Relaxed structures: Cs2BiSbO4

The amount of N in Cs2BiSbO4 was varied, by putting it in place of one O atom (next to 1 Sb) in cells of 32, 16 and 8 atoms. In each cell the atoms and the lattice relaxed.

Cs2BiSbO4 (C2), relaxed in PBE (Quantum ESPRESSO):
{"group": "C2", "cell": {"a": 8.377, "b": 9.956, "c": 5.891, "beta": 123.25}, "sites": [["Bi", "2a", 0, 0.9187, 0], ["Cs", "2a", 0, 0.3506, 0], ["Cs", "2b", 0, 0.6402, 0.5], ["O", "4c", 0.1747, 0.9551, 0.4685], ["O", "4c", 0.1753, 0.0508, 0.9509], ["Sb", "2b", 0, 0.0787, 0.5]]}

N substituting for O (next to 1 Sb) in Cs2BiSbO4 (C2), 6.25% N, spin-polarized, relaxed in PBE (Quantum ESPRESSO):
32
Lattice="0.0006 9.9798 -0.0279 -1.9014 0.027 -9.8893 -7.4657 4.976 4.9222" pbc="T T T"
Cs -1.909 3.523 -9.886
N -1.837 9.525 -7.63
Cs -3.543 6.382 -7.42
Sb -3.507 10.636 -7.447
O -5.167 9.545 -7.289
O -7.71 5.565 -5.257
O -3.598 10.541 -5.242
Cs -5.171 3.507 -4.96
Bi -5.214 9.205 -4.954
Bi -9.349 14.244 -4.959
O -2.579 5.489 -4.708
O -6.834 10.51 -4.726
O -0.986 4.535 -2.65
O -5.24 9.554 -2.669
Cs -2.578 1.423 -2.48
Sb -2.568 5.744 -2.476
Cs -6.732 6.383 -2.5
Sb -6.809 10.784 -2.478
O -4.118 4.499 -2.343
O -8.372 9.553 -2.341
O -2.551 5.446 -0.259
O -6.784 10.483 -0.279
Cs -4.208 8.481 -0.055
Bi -4.211 4.165 -0.018
Bi -8.413 9.16 -0.034
Cs -8.388 13.456 0.017
O -5.791 5.527 0.192
O -1.7 10.504 0.229
O -4.286 4.504 2.287
Sb -5.806 5.802 2.438
Cs -5.841 11.375 2.443
O -7.429 14.656 2.541

N substituting for O (next to 1 Sb) in Cs2BiSbO4 (C2), 12.5% N, spin-polarized, relaxed in PBE (Quantum ESPRESSO):
16
Lattice="0.9444 -4.9953 4.9932 0.9616 4.954 4.9474 -8.4564 -0.0148 -0.0048" pbc="T T T"
N 0.084 -0.488 2.298
Sb -1.602 0.599 2.493
Cs -5.815 1.371 2.478
O -3.246 -0.512 2.633
O -5.848 -4.458 4.693
O -1.69 0.49 4.695
Cs -3.283 3.449 4.928
Cs -7.486 -1.542 5.044
Bi -3.329 -0.829 4.986
Bi -7.473 4.187 4.992
O -4.916 0.507 5.188
O -0.752 -4.488 5.264
O -3.376 -0.509 7.271
Sb -4.911 0.779 7.464
Cs -0.694 1.342 7.465
O -6.522 -0.362 7.587

N substituting for O (next to 1 Sb) in Cs2BiSbO4 (C2), 25% N, spin-polarized, relaxed in PBE (Quantum ESPRESSO):
8
Lattice="-3.3093 -0.0596 5.0422 4.2199 -4.907 0.0286 4.3098 4.9849 -0.033" pbc="T T T"
Cs 4.256 -1.472 0.043
Bi 4.287 4.242 0.059
O 6.838 0.631 0.261
N 0.054 -0.488 2.318
Cs 2.643 1.378 2.541
Sb 2.582 -4.309 2.563
O 5.227 -0.361 2.623
O -1.697 0.513 4.7
